Crystal record: TbReFe11 (Imm2)

The starting structure is Materials Project mp-1217548.

Method
VASP relaxed the atoms and the lattice in PBE, with PBE PAW potentials (Fe_pv, Tb_3, Re), a 520 eV cutoff, Gaussian smearing of 0.1 eV and 6×6×6 k-points along the computed cell's own vectors. The spins are collinear and spin–orbit coupling is left out, so no moment has an orbital part. An atom's moment is the part within a sphere round it, so the atoms' moments needn't add up to the cell's. In a test, such moments on V to Ni lay typically 0.2 to 0.4 μB from measured ordered moments. In a test, a search of spin orders like the one below ended with antiparallel spins for three in four known antiferromagnets, and with parallel ones for seven in eight ferromagnets.

Computing times, on virtual CPUs of a shared Intel Xeon server
Method | k-points | Work | Runs | Total CPU time
PBE (VASP) | 6×6×6 | 1 cell of 13 atoms, relaxed | 9 | 16 h
A total includes any relaxation, mostly from another method's geometry, and further runs for band edges, spin states, other properties or references, whose cells and meshes can differ.

The 4f electrons of Tb are frozen in the core, as in Tb³⁺, so no computed moment includes theirs. By Hund's rules the free ion has 9 μB, from spin and orbit together, and a crystal's field can lower that. The PBE formation energy is against the pure elements, each relaxed by the same method, and has no fitted corrections. In a test on known compounds, such values lay typically 0.05 eV per atom from measured enthalpies, and over 0.18 in one case of ten. It doesn't show whether the crystal is stable against other compounds.

Structure
The crystal is orthorhombic, Imm2 (No. 44), with a = 4.674 Å, b = 8.420 Å, c = 8.524 Å. These and the sites are of the conventional cell, and the computed one has 13 atoms.

Element | Site | Position | Spin moment in PBE, without the 4f electrons of Tb (μB)
Fe | 2b | 0, 1/2, 0.2685 | 2.23
Fe | 2b | 1/2, 0, 0.2312 | 1.93
Fe | 4d | 0, 0.2761, 0.5017 | 2.21
Fe | 8e | 0.2503, 0.2499, 0.2495 | 1.76
Fe | 2a | 0, 0, 0.6393 | 2.05
Fe | 4d | 0, 0.3592, 0.0009 | 2.49
Tb | 2a | 0, 0, 0.9945 | −0.33
Re | 2a | 0, 0, 0.3636 | −0.55

Results
Property | Method and value
Net spin moment of the 13-atom cell, without the 4f electrons of Tb | PBE gives 21.42 μB
Formation energy | PBE gives −0.018 eV/atom
Volume | PBE gives 12.90 Å³ per atom

In PBE the state given has antiparallel spins that don't cancel, and no gap or one of under 0.1 eV. Its spins started with sizes of 3 μB on Fe. The crystal was first relaxed from a start with parallel spins, and two other patterns of signs were then tried at that geometry. The first state is the one given. The nearest other had antiparallel spins that cancel, and lay 18 meV per atom of Fe above it. An order that wasn't tried may lie lower. The relaxation kept the symmetry of the atoms and their starting spins. Any distortions of under 0.02 Å were then averaged out.